Relaxed structures: GaB2N2P

In GaB2N2P, every N atom was replaced by As or Sb. Each began in the structure of GaB2N2P, and the atoms and the lattice relaxed within its symmetry.

GaB2As2P (Amm2), unstable to distortion according to a learned potential, relaxed in r2SCAN+rVV10:
{"group": "Amm2", "cell": {"a": 7.423, "b": 3.474, "c": 18.604}, "sites": [["As", "2a", 0, 0, 0.2054], ["As", "2a", 0, 0, 0.9052], ["As", "2b", 0.5, 0, 0.4313], ["As", "2b", 0.5, 0, 0.7766], ["B", "2a", 0, 0, 0.0095], ["B", "2a", 0, 0, 0.655], ["B", "2b", 0.5, 0, 0.3275], ["B", "2b", 0.5, 0, 0.6713], ["Ga", "2a", 0, 0, 0.3293], ["Ga", "2b", 0.5, 0, 0.007], ["P", "2a", 0, 0, 0.5554], ["P", "2b", 0.5, 0, 0.1265]]}

GaB2As2P (Amm2), unstable to distortion according to a learned potential, relaxed in rVV10:
{"group": "Amm2", "cell": {"a": 7.499, "b": 3.508, "c": 18.845}, "sites": [["As", "2a", 0, 0, 0.204], ["As", "2a", 0, 0, 0.9054], ["As", "2b", 0.5, 0, 0.4314], ["As", "2b", 0.5, 0, 0.7769], ["B", "2a", 0, 0, 0.0096], ["B", "2a", 0, 0, 0.6537], ["B", "2b", 0.5, 0, 0.3278], ["B", "2b", 0.5, 0, 0.6719], ["Ga", "2a", 0, 0, 0.3285], ["Ga", "2b", 0.5, 0, 0.0082], ["P", "2a", 0, 0, 0.5549], ["P", "2b", 0.5, 0, 0.1278]]}

GaB2Sb2P (Amm2), unstable to distortion according to a learned potential, relaxed in r2SCAN+rVV10:
{"group": "Amm2", "cell": {"a": 5.556, "b": 3.411, "c": 24.454}, "sites": [["B", "2a", 0, 0, 0.0158], ["B", "2a", 0, 0, 0.6269], ["B", "2b", 0.5, 0, 0.3261], ["B", "2b", 0.5, 0, 0.6855], ["Ga", "2a", 0, 0, 0.312], ["Ga", "2b", 0.5, 0, 0.0373], ["P", "2a", 0, 0, 0.5521], ["P", "2b", 0.5, 0, 0.1471], ["Sb", "2a", 0, 0, 0.1817], ["Sb", "2a", 0, 0, 0.924], ["Sb", "2b", 0.5, 0, 0.4163], ["Sb", "2b", 0.5, 0, 0.7751]]}

GaB2Sb2P (Amm2), unstable to distortion according to a learned potential, relaxed in rVV10:
{"group": "Amm2", "cell": {"a": 5.831, "b": 3.447, "c": 25.007}, "sites": [["B", "2a", 0, 0, 0.3756], ["B", "2a", 0, 0, 0.9848], ["B", "2b", 0.5, 0, 0.3123], ["B", "2b", 0.5, 0, 0.6733], ["Ga", "2a", 0, 0, 0.6887], ["Ga", "2b", 0.5, 0, 0.9613], ["P", "2a", 0, 0, 0.4492], ["P", "2b", 0.5, 0, 0.85], ["Sb", "2a", 0, 0, 0.0755], ["Sb", "2a", 0, 0, 0.8214], ["Sb", "2b", 0.5, 0, 0.2236], ["Sb", "2b", 0.5, 0, 0.5843]]}
